Trigonal KCu3SSe from first principles

KCu3SSe was built from CsCu3SSe (P3m1) by replacing Cs by K.

Method
Our DFT code relaxed the cell in r2SCAN, with our DFT code's soft PAW datasets, plane waves to 500 eV, Gaussian smearing of 0.02 eV. A copy was also relaxed with the hybrid HSE06 (our DFT code), PBEsol (our DFT code) and the machine-learned potential PET-OMAD-S.

Computing times, on virtual CPUs of a shared Intel Xeon server
Method | k-points | One run
r2SCAN (our DFT code) | 5×5×4 | 70 s on 1 CPU
PBEsol (our DFT code) | 5×5×4 | 33 s on 1 CPU
r2SCAN+SOC (our DFT code) | 5×5×4 | 2 min on 1 CPU
MS0 (VASP) | 5×5×4 | not given
HSE06 (our DFT code) | 3×3×3 | 2.5 min on 1 CPU
HSE03 (VASP) | 3×3×3 | not given
PET-OMAD-S | n/a | under 1 s on 1 CPU
One run is the wall time to compute the 6-atom cell from scratch, at fixed geometry with those k-points, plus any analysis of its bands, orbitals and charges, which differs between methods. Semilocal runs correct the energies, forces and stresses of HSE06 (our DFT code) and HSE03 (VASP) for a coarse k-mesh, and a single run's time leaves them out.

The formation energy's elemental references include the S8 molecule. The HSE06 k-mesh is coarse, which can put its gap about 0.05 eV off.

Structure
The crystal is trigonal (P3m1). Its primitive cell in JSON:
{"lattice_angstrom": [[5.1784, 0.0, 0.0], [-2.5892, 4.4846, 0.0], [0.0, 0.0, 6.288]], "species": ["S", "Cu", "Cu", "Cu", "Se", "K"], "fractional": [[0.6667, 0.3333, 0.2379], [0.5, 0.5, 0.4878], [0.5, 0.0, 0.4878], [0.0, 0.5, 0.4878], [0.3333, 0.6667, 0.7642], [0.0, 0.0, 0.0147]]}

Properties
Property | r2SCAN | HSE06 | PBEsol | PET-OMAD-S
Band gap (eV) | 1.34 | 2.48 | 1.02 | n/a
Formation energy (eV/atom) | −0.555 | −0.623 | −0.420 | −0.415
Volume per atom (Å³) | 24.34 | 26.03 | 23.58 | 23.74
Mean static permittivity | 7.5 | n/a | 8.5 | n/a
Bulk modulus (GPa) | n/a | 15 | 20 | 17
Harmonic-mean electron mass (m_e) | 0.382 | 0.466 | 0.354 | n/a

In r2SCAN the gap is indirect; the conduction edge is mainly Cu p.

Stability
At 0 K, r2SCAN finds no imaginary vibration at the zone centre.